Tetragonal Al2AsSb from first principles

Al2AsSb was built from Ga2AsSb (P-4m2; itself made from GaAs by substitution) by replacing Ga by Al.

How was it computed?
GPAW relaxed the cell in PBE, with GPAW's PBE PAW data sets, plane waves to 550 eV, Gaussian smearing of 0.02 eV. That geometry also served for the hybrid HSE06 (VASP). A copy was also relaxed with PBEsol+D3(BJ)+SOC (our DFT code).

Computing times, on virtual CPUs of a shared Intel Xeon (Granite Rapids) server
Method | k-points | One run
PBE (GPAW) | 6×6×5 | not given
PBEsol+D3(BJ)+SOC (our DFT code) | 6×6×5 | 31 s on 1 CPU
r2SCAN (our DFT code) | 6×6×5 | 24 s on 1 CPU
HSE06 (VASP) | 4×4×3 | not given
One run is the wall time to compute the 4-atom cell from scratch, at fixed geometry with those k-points, plus any analysis of its bands, orbitals and charges, which differs between methods.

The hardness isn't simulated, but is estimated as 0.151 times the shear modulus, by Teter's empirical rule. In tests on known covalent crystals, that was typically within 20% of the measured hardness, and at times 50% off. It leaves out the hardening of real samples by alloying, dopants and other defects.

Where are the atoms?
The crystal is tetragonal (P-4m2). Its primitive cell in fractional coordinates:
a, b, c = 4.229, 4.229, 5.974 Å; α, β, γ = 90°, 90°, 90°
Al 0.5 0 0.7683
Al 0 0.5 0.2317
As 0.5 0.5 0
Sb 0 0 0.5

Al has 2 As at 2.53 and 2 Sb at 2.65 Å.

What does the calculation predict?
Property | Method and value
Band gap (eV) | PBE gives 0.71, HSE06 gives 1.38, PBEsol+D3(BJ)+SOC gives 0.46
Formation energy (eV/atom) | PBE gives −0.298, PBEsol+D3(BJ)+SOC gives −0.167
Volume per atom (Å³) | PBE gives 26.71, PBEsol+D3(BJ)+SOC gives 25.14
Bulk modulus (GPa) | PBE gives 57, PBEsol+D3(BJ)+SOC gives 66
Vickers hardness estimate (GPa) | PBE gives 5.1, PBEsol+D3(BJ)+SOC gives 5.1
Harmonic-mean electron mass (m_e) | PBE gives 0.113, PBEsol+D3(BJ)+SOC gives 0.148

In PBE the gap is direct; the valence edge is mainly Sb p and As p.

What is known of its stability?
At 0 K, PBE finds no imaginary vibration at the zone centre.